Crystal record: VTaSi (P4/nmm)

VTaSi was modelled from HfTaSi (P4/nmm) by replacing Hf by V.

Structure relaxed by r2SCAN in our DFT code. Relaxed separately: the hybrid HSE06 (our DFT code).

Computing times, on virtual CPUs of a shared AMD EPYC server
Method | k-points | One run
r2SCAN (our DFT code) | 10×10×5 | 30 s on 1 CPU
TM (VASP) | 10×10×5 | not given
SCAN (VASP) | 10×10×5 | not given
HSE06 (our DFT code) | 8×8×4 | 60 s on 2 CPUs
PBEsol+DMFT (w2dynamics) | 12×12×6 | not given
One run is the wall time to compute the 6-atom cell from scratch, at fixed geometry with those k-points, plus any analysis of its bands, orbitals and charges, which differs between methods. DMFT's k-points and times are for primitive cells, which can have fewer atoms, and one run covers its bands and all the iterations of its loop.

A machine-learned potential finds that this structure, once disturbed, distorts and gains at least 38 meV per atom. The plasma energy is the unscreened one, from the bands' slopes on the Fermi surface, which was sampled on a fine grid of its own, and not on the k-mesh. It is not the plasmon's energy, which is shifted by transitions between bands. Among metals that have been measured, Drude fits to optical data mostly come within 10% of such values for simple and noble metals. They are up to about 40% lower for transition metals and their compounds, and lower still for strongly correlated ones. The mean over directions is a root mean square, and can be far from the value in any one direction: here the values in the basal plane and along c differ by a factor of up to 1.7. Spin-orbit coupling can matter with Ta: in tests on metals with 5d elements, it lowered the plasma energy by 5% typically and 17% at most. The product ρλ of resistivity and mean free path follows from the Fermi surface alone, which was sampled on a fine grid of its own, and not on the k-mesh. It assumes one mean free path λ for all electrons, and gives neither ρ nor λ by itself. The smaller it is, the less resistivity a thin film's or wire's surfaces add. As a guide to real films it is rough: among metals that have been measured, fits to resistivity against thickness match it for some, and are larger for most, at times tenfold. The mean over directions is a harmonic one, and can be far from the value in any one direction: here the values in the basal plane and along c differ by a factor of up to 2.0. Spin-orbit coupling can matter with Ta: in tests on W and Pt, it raised ρλ by 10 to 25%. HSE06 tends to make a metal's bands too wide and its moments too large, so a GGA is often nearer to measurement.

The crystal is tetragonal (P4/nmm). Its primitive cell in POSCAR format:
VTaSi
1.0
3.6795 0 0
0 3.6795 0
0 0 6.8481
Si V Ta
2 2 2
Direct
0.5 0 0.7112
0 0.5 0.2888
0.5 0 0.355
0 0.5 0.645
0 0 0
0.5 0.5 0

At 0 K, PBEsol in our DFT code finds it unstable against strain.

Property | Method and value
Formation energy (eV/atom) | r2SCAN gives −0.213, HSE06 gives −0.237
Volume per atom (Å³) | r2SCAN gives 15.45, HSE06 gives 15.35
Drude plasma energy (mean over directions), in eV | r2SCAN gives 3.97
Resistivity times mean free path, ρλ (mean over directions), in 10⁻¹⁶ Ω m² | r2SCAN gives 12.9

It has no band gap in r2SCAN, and the states at the Fermi level are mainly V d and Ta d. It has none in HSE06 either. Dynamical mean-field theory (PBEsol+DMFT in w2dynamics; U = 4.9 eV and J = 0.64 eV on V d) describes the paramagnet at 600 K. Such results depend on U and J. The paramagnet is a Fermi liquid. It has a mass enhancement of 1.4 and no large unscreened d moment.